Relaxed structures: TaWCo6

In TaWCo6, one W atom in 4 was replaced by Fe or Nb. All runs used one cell of 32 atoms, in which the atoms and the lattice relaxed.

Fe substituting for W in TaWCo6 (P4/mmm), 1 in 4, spin-polarized, relaxed in r2SCAN (VASP):
{"group": "I4/mmm", "cell": {"a": 7.208, "c": 14.25}, "sites": [["Co", "8f", 0.25, 0.25, 0.25], ["Co", "8h", 0.2479, 0.2479, 0.5], ["Co", "16n", 0, 0.2487, 0.3791], ["Co", "16n", 0, 0.2494, 0.1215], ["Fe", "2b", 0, 0, 0.5], ["Ta", "4d", 0, 0.5, 0.25], ["Ta", "4e", 0, 0, 0.2499], ["W", "2a", 0, 0, 0], ["W", "4c", 0, 0.5, 0]]}

Fe substituting for W in TaWCo6 (P4/mmm), 1 in 4, spin-polarized, relaxed in PBEsol (VASP):
{"group": "I4/mmm", "cell": {"a": 7.115, "c": 14.227}, "sites": [["Co", "8f", 0.25, 0.25, 0.25], ["Co", "8h", 0.2479, 0.2479, 0.5], ["Co", "16n", 0, 0.2475, 0.3789], ["Co", "16n", 0, 0.2502, 0.1219], ["Fe", "2b", 0, 0, 0.5], ["Ta", "4d", 0, 0.5, 0.25], ["Ta", "4e", 0, 0, 0.2499], ["W", "2a", 0, 0, 0], ["W", "4c", 0, 0.5, 0]]}

Nb substituting for W in TaWCo6 (P4/mmm), 1 in 4, relaxed in r2SCAN (VASP):
{"group": "I4/mmm", "cell": {"a": 7.171, "c": 14.348}, "sites": [["Co", "8f", 0.25, 0.25, 0.25], ["Co", "8h", 0.2474, 0.2474, 0], ["Co", "16n", 0, 0.2494, 0.1224], ["Co", "16n", 0, 0.2527, 0.3769], ["Nb", "2b", 0, 0, 0.5], ["Ta", "4d", 0, 0.5, 0.25], ["Ta", "4e", 0, 0, 0.251], ["W", "2a", 0, 0, 0], ["W", "4c", 0, 0.5, 0]]}

Nb substituting for W in TaWCo6 (P4/mmm), 1 in 4, relaxed in PBEsol (VASP):
{"group": "I4/mmm", "cell": {"a": 7.144, "c": 14.284}, "sites": [["Co", "8f", 0.25, 0.25, 0.25], ["Co", "8h", 0.2476, 0.2476, 0], ["Co", "16n", 0, 0.2494, 0.1224], ["Co", "16n", 0, 0.2526, 0.3769], ["Nb", "2b", 0, 0, 0.5], ["Ta", "4d", 0, 0.5, 0.25], ["Ta", "4e", 0, 0, 0.2509], ["W", "2a", 0, 0, 0], ["W", "4c", 0, 0.5, 0]]}
